Computed properties of Mn2Fe3Ni3 (R-3m)

This crystal was built from Mn2Fe3Co3 (R-3m; itself made from Fe by substitution) by replacing Co by Ni.

PBEsol: plane-wave DFT, gave the structure
PET-OMat-S: machine-learned potential, relaxed for itself
r2SCAN: meta-GGA DFT, relaxed for itself

Computing times, on virtual CPUs of a shared AMD EPYC server
Method | k-points | One run
PBEsol | 16×16×16 | 1.8 min on 4 CPUs
r2SCAN | 16×16×16 | 2.4 min on 4 CPUs
PET-OMat-S | n/a | under 1 s on 1 CPU
One run is the wall time to compute the 8-atom cell from scratch, at fixed geometry with those k-points, plus any analysis of its bands, orbitals and charges, which differs between methods.

The formation energy's elemental references include antiferromagnetic fcc Mn. The density of states is a broadened average over interpolated bands, and can be 20% or more from the value at the Fermi level itself. The spins were started parallel, and another order may lie lower.

The crystal is trigonal (R-3m). Its primitive cell in POSCAR format:
Mn2Fe3Ni3
1.0
1.219 2.1114 0
-1.219 2.1114 0
0 -1.4076 16.0761
Mn Fe Ni
2 3 3
Direct
0.7483 0.7483 0.245
0.2517 0.2517 0.755
0.3758 0.3758 0.1273
0.6242 0.6242 0.8727
0.5 0.5 0.5
0.1244 0.1244 0.3731
0 0 0
0.8756 0.8756 0.6269

Property | Method and value
Formation energy (eV/atom) | PET-OMat-S gives 0.031
Spin moment per atom (μB) | r2SCAN gives 2.23
Volume per atom (Å³) | PET-OMat-S gives 10.58
Bulk modulus (GPa) | PET-OMat-S gives 116
Density of states at E_F (states/eV per atom) | r2SCAN gives 0.75

The force field MEAM disagrees on the bulk modulus, giving 169 GPa.

At 0 K, PET-OMat-S finds no imaginary vibration at the zone centre.